Relaxed structures: BaAg2SiS3Se

The S and Se atoms of BaAg2SiS3Se were arranged in different patterns on the sites that they share. All patterns used one cell of 16 atoms with 8 of these sites, and the atoms and the lattice relaxed.

BaAg2SiS3Se (Cm), relaxed in HSE06:
{"group": "Cm", "cell": {"a": 8.226, "b": 9.608, "c": 6.33, "beta": 129.63}, "sites": [["Ag", "4b", 0.0006, 0.2437, 0.9977], ["Ba", "2a", 0.0024, 0.5, 0.5083], ["S", "2a", 0.46, 0.5, 0.129], ["S", "4b", 0.342, 0.3171, 0.4911], ["Se", "2a", 0.3288, 0, 0.8702], ["Si", "2a", 0.4833, 0.5, 0.4836]]}

BaAg2SiS3Se (Cm), relaxed in PBEsol:
{"group": "Cm", "cell": {"a": 8.074, "b": 9.467, "c": 6.225, "beta": 129.63}, "sites": [["Ag", "4b", 0.0018, 0.2428, 0.9956], ["Ba", "2a", 0.0023, 0.5, 0.5114], ["S", "2a", 0.461, 0.5, 0.1236], ["S", "4b", 0.338, 0.3136, 0.4899], ["Se", "2a", 0.334, 0, 0.8794], ["Si", "2a", 0.4828, 0.5, 0.4835]]}

BaAg2SiS3Se (Cmm2), relaxed in PBEsol:
{"group": "Cmm2", "cell": {"a": 9.479, "b": 9.591, "c": 8.063}, "sites": [["Ag", "4c", 0.25, 0.25, 0.5039], ["Ag", "4c", 0.25, 0.25, 0.9647], ["Ba", "2a", 0, 0, 0.2475], ["Ba", "2b", 0, 0.5, 0.7388], ["S", "4d", 0.1854, 0, 0.8878], ["S", "4d", 0.1867, 0.5, 0.4025], ["S", "4e", 0, 0.1849, 0.5893], ["Se", "4e", 0, 0.3076, 0.0909], ["Si", "2a", 0, 0, 0.7382], ["Si", "2b", 0, 0.5, 0.2552]]}

BaAg2SiS3Se (Cmm2), relaxed in r2SCAN:
{"group": "Cmm2", "cell": {"a": 9.611, "b": 9.747, "c": 8.156}, "sites": [["Ag", "4c", 0.25, 0.25, 0.5033], ["Ag", "4c", 0.25, 0.25, 0.967], ["Ba", "2a", 0, 0, 0.2461], ["Ba", "2b", 0, 0.5, 0.7387], ["S", "4d", 0.1829, 0, 0.8854], ["S", "4d", 0.1838, 0.5, 0.3999], ["S", "4e", 0, 0.1818, 0.591], ["Se", "4e", 0, 0.3103, 0.0931], ["Si", "2a", 0, 0, 0.7381], ["Si", "2b", 0, 0.5, 0.255]]}

BaAg2SiS3Se (Cmc21), relaxed in PBEsol:
{"group": "Cmc2_1", "cell": {"a": 9.483, "b": 9.584, "c": 8.061}, "sites": [["Ag", "8b", 0.2456, 0.0102, 0.4854], ["Ba", "4a", 0, 0.243, 0.2414], ["S", "4a", 0, 0.0641, 0.5911], ["S", "8b", 0.1862, 0.2417, 0.8948], ["Se", "4a", 0, 0.4415, 0.5891], ["Si", "4a", 0, 0.2444, 0.7468]]}

BaAg2SiS3Se (Cmc21), relaxed in r2SCAN:
{"group": "Cmc2_1", "cell": {"a": 9.618, "b": 9.741, "c": 8.149}, "sites": [["Ag", "8b", 0.2464, 0.0093, 0.4865], ["Ba", "4a", 0, 0.2434, 0.2408], ["S", "4a", 0, 0.067, 0.5924], ["S", "8b", 0.1835, 0.2422, 0.8923], ["Se", "4a", 0, 0.4388, 0.5916], ["Si", "4a", 0, 0.2442, 0.7465]]}

BaAg2SiS3Se (P21), relaxed in PBEsol:
{"group": "P2_1", "cell": {"a": 6.738, "b": 6.733, "c": 8.088, "beta": 90.39}, "sites": [["Ag", "2a", 0.2372, 0.7462, 0.4998], ["Ag", "2a", 0.2533, 0.7671, 0.9978], ["Ba", "2a", 0.2429, 0.2538, 0.2456], ["S", "2a", 0.0591, 0.4425, 0.6043], ["S", "2a", 0.0598, 0.0779, 0.9058], ["S", "2a", 0.4317, 0.4499, 0.9069], ["Se", "2a", 0.4371, 0.0641, 0.6003], ["Si", "2a", 0.2447, 0.2647, 0.7589]]}

BaAg2SiS3Se (P21), relaxed in r2SCAN:
{"group": "P2_1", "cell": {"a": 6.844, "b": 6.834, "c": 8.171, "beta": 90.51}, "sites": [["Ag", "2a", 0.2391, 0.7477, 0.5007], ["Ag", "2a", 0.2534, 0.7666, 0.9969], ["Ba", "2a", 0.2432, 0.2533, 0.2462], ["S", "2a", 0.0626, 0.0806, 0.9034], ["S", "2a", 0.0626, 0.44, 0.6051], ["S", "2a", 0.4283, 0.4467, 0.9048], ["Se", "2a", 0.4355, 0.0668, 0.6034], ["Si", "2a", 0.2443, 0.2646, 0.7585]]}
